Relaxed structures: Pd2InGa

Films of Pd2InGa with (110) faces were cut to different thicknesses. Each has the bulk's composition, and bare surfaces. The in-plane lattice was held at the bulk's, and all atoms relaxed.

Pd2InGa (P4/mmm), relaxed in r2SCAN:
{"group": "P4/mmm", "cell": {"a": 3.088, "c": 6.71}, "sites": [["Ga", "1d", 0.5, 0.5, 0.5], ["In", "1c", 0.5, 0.5, 0], ["Pd", "2g", 0, 0, 0.2809]]}

Pd2InGa (P4/mmm), relaxed in PBEsol:
{"group": "P4/mmm", "cell": {"a": 3.073, "c": 6.677}, "sites": [["Ga", "1d", 0.5, 0.5, 0.5], ["In", "1c", 0.5, 0.5, 0], ["Pd", "2g", 0, 0, 0.2803]]}

The (110) surface of Pd2InGa (P4/mmm), 4.3 Å film, relaxed in r2SCAN:
8
Lattice="6.71 0 0 0 4.3667 0 0 0 15.1734" pbc="T T F"
In 0 0 6.409
Ga 3.355 0 6.468
Pd 1.861 2.183 6.576
Pd 4.849 2.183 6.576
Pd 1.861 0 8.598
Pd 4.849 0 8.598
Ga 3.355 2.183 8.705
In 0 2.183 8.765

The (110) surface of Pd2InGa (P4/mmm), 4.3 Å film, relaxed in PBEsol:
8
Lattice="6.6769 0 0 0 4.3457 0 0 0 15.1734" pbc="T T F"
In 0 0 6.42
Ga 3.338 0 6.447
Pd 1.859 2.173 6.592
Pd 4.818 2.173 6.592
Pd 1.859 0 8.581
Pd 4.818 0 8.581
Ga 3.338 2.173 8.727
In 0 2.173 8.753

The (110) surface of Pd2InGa (P4/mmm), 6.5 Å film, relaxed in r2SCAN:
12
Lattice="6.71 0 0 0 4.3667 0 0 0 17.3468" pbc="T T F"
In 0 0 6.305
Ga 3.355 0 6.426
Pd 1.869 2.183 6.631
Pd 4.841 2.183 6.631
Pd 1.835 0 8.673
Pd 4.875 0 8.673
In 0 2.183 8.673
Ga 3.355 2.183 8.673
Pd 1.869 2.183 10.716
Pd 4.841 2.183 10.716
Ga 3.355 0 10.921
In 0 0 11.042

The (110) surface of Pd2InGa (P4/mmm), 6.5 Å film, relaxed in PBEsol:
12
Lattice="6.6769 0 0 0 4.3457 0 0 0 17.3468" pbc="T T F"
In 0 0 6.33
Ga 3.338 0 6.425
Pd 1.859 2.173 6.642
Pd 4.818 2.173 6.642
Pd 1.833 0 8.673
Pd 4.844 0 8.673
In 0 2.173 8.673
Ga 3.338 2.173 8.673
Pd 1.859 2.173 10.704
Pd 4.818 2.173 10.704
Ga 3.338 0 10.922
In 0 0 11.017

The (110) surface of Pd2InGa (P4/mmm), 8.7 Å film, relaxed in r2SCAN:
16
Lattice="6.71 0 0 0 4.3667 0 0 0 19.5202" pbc="T T F"
In 0 0 6.3
Ga 3.355 0 6.436
Pd 1.867 2.183 6.624
Pd 4.843 2.183 6.624
In 0 2.183 8.622
Ga 3.355 2.183 8.645
Pd 1.865 0 8.751
Pd 4.845 0 8.751
Pd 1.865 2.183 10.769
Pd 4.845 2.183 10.769
In 0 0 10.898
Ga 3.355 0 10.876
Pd 1.867 0 12.896
Pd 4.843 0 12.896
Ga 3.355 2.183 13.085
In 0 2.183 13.221

The (110) surface of Pd2InGa (P4/mmm), 8.7 Å film, relaxed in PBEsol:
16
Lattice="6.6769 0 0 0 4.3457 0 0 0 19.5202" pbc="T T F"
In 0 0 6.324
Ga 3.338 0 6.445
Pd 1.858 2.173 6.645
Pd 4.819 2.173 6.645
In 0 2.173 8.633
Ga 3.338 2.173 8.658
Pd 1.854 0 8.751
Pd 4.823 0 8.751
Pd 1.854 2.173 10.769
Pd 4.823 2.173 10.769
In 0 0 10.888
Ga 3.338 0 10.862
Pd 1.858 0 12.875
Pd 4.819 0 12.875
Ga 3.338 2.173 13.075
In 0 2.173 13.197

The (110) surface of Pd2InGa (P4/mmm), 10.9 Å film, relaxed in r2SCAN:
20
Lattice="6.71 0 0 0 4.3667 0 0 0 21.6936" pbc="T T F"
In 0 0 6.266
Ga 3.355 0 6.417
Pd 1.869 2.183 6.584
Pd 4.841 2.183 6.584
In 0 2.183 8.597
Ga 3.355 2.183 8.635
Pd 1.867 0 8.761
Pd 4.843 0 8.761
In 0 0 10.847
Ga 3.355 0 10.847
Pd 1.878 2.183 10.847
Pd 4.832 2.183 10.847
Pd 1.867 0 12.932
Pd 4.843 0 12.932
In 0 2.183 13.096
Ga 3.355 2.183 13.058
Pd 1.869 2.183 15.11
Pd 4.841 2.183 15.11
Ga 3.355 0 15.276
In 0 0 15.427

The (110) surface of Pd2InGa (P4/mmm), 10.9 Å film, relaxed in PBEsol:
20
Lattice="6.6769 0 0 0 4.3457 0 0 0 21.6936" pbc="T T F"
In 0 0 6.308
Ga 3.338 0 6.432
Pd 1.861 2.173 6.615
Pd 4.816 2.173 6.615
In 0 2.173 8.617
Ga 3.338 2.173 8.659
Pd 1.857 0 8.765
Pd 4.82 0 8.765
In 0 0 10.847
Ga 3.338 0 10.847
Pd 1.866 2.173 10.847
Pd 4.81 2.173 10.847
Pd 1.857 0 12.928
Pd 4.82 0 12.928
Ga 3.338 2.173 13.034
In 0 2.173 13.077
Pd 1.861 2.173 15.079
Pd 4.816 2.173 15.079
Ga 3.338 0 15.261
In 0 0 15.386
